Relaxed structures: Ta2NbC3

In Ta2NbC3, one Ta atom in 8 was replaced by Mn, Mo or Pb. All runs used one cell of 24 atoms, in which the atoms and the lattice relaxed.

Mn substituting for Ta in Ta2NbC3 (P-3m1), 1 in 8, spin-polarized, relaxed in PBEsol (VASP):
{"group": "P3m1", "cell": {"a": 6.252, "c": 7.672}, "sites": [["C", "1a", 0, 0, 0.1683], ["C", "1b", "1/3", "2/3", 0.8309], ["C", "1c", "2/3", "1/3", 0.5007], ["C", "3d", 0.164, 0.328, 0.5034], ["C", "3d", 0.3266, 0.1633, 0.8276], ["C", "3d", 0.5, 0, 0.1686], ["Mn", "1a", 0, 0, 0.6666], ["Nb", "1c", "2/3", "1/3", 0.0101], ["Nb", "3d", 0.1654, 0.3308, 0.9968], ["Ta", "1b", "1/3", "2/3", 0.3238], ["Ta", "3d", 0.3311, 0.1655, 0.3357], ["Ta", "3d", 0.5001, 0.0003, 0.6679]]}

Mo substituting for Ta in Ta2NbC3 (P-3m1), 1 in 8, relaxed in PBEsol (VASP):
{"group": "P3m1", "cell": {"a": 6.276, "c": 7.683}, "sites": [["C", "1a", 0, 0, 0.1686], ["C", "1b", "1/3", "2/3", 0.8314], ["C", "1c", "2/3", "1/3", 0.5], ["C", "3d", 0.1675, 0.335, 0.5004], ["C", "3d", 0.3354, 0.1677, 0.8311], ["C", "3d", 0.5, 0, 0.1683], ["Mo", "1a", 0, 0, 0.6687], ["Nb", "1c", "2/3", "1/3", 0.0046], ["Nb", "3d", 0.1645, 0.3289, 0.9967], ["Ta", "1b", "1/3", "2/3", 0.3283], ["Ta", "3d", 0, 0.5, 0.6674], ["Ta", "3d", 0.3299, 0.1649, 0.3355]]}

Pb substituting for Ta in Ta2NbC3 (P-3m1), 1 in 8, relaxed in PBEsol (VASP):
{"group": "P3m1", "cell": {"a": 6.365, "c": 7.766}, "sites": [["C", "1a", 0, 0, 0.1678], ["C", "1b", "1/3", "2/3", 0.8289], ["C", "1c", "2/3", "1/3", 0.5016], ["C", "3d", 0.1734, 0.3468, 0.4923], ["C", "3d", 0.349, 0.1745, 0.8385], ["C", "3d", 0.5005, 0.0009, 0.1688], ["Nb", "1c", "2/3", "1/3", 0.0145], ["Nb", "3d", 0.1706, 0.3411, 0.0043], ["Pb", "1a", 0, 0, 0.6693], ["Ta", "1b", "1/3", "2/3", 0.3181], ["Ta", "3d", 0.338, 0.169, 0.3285], ["Ta", "3d", 0.5, 0.0001, 0.6676]]}
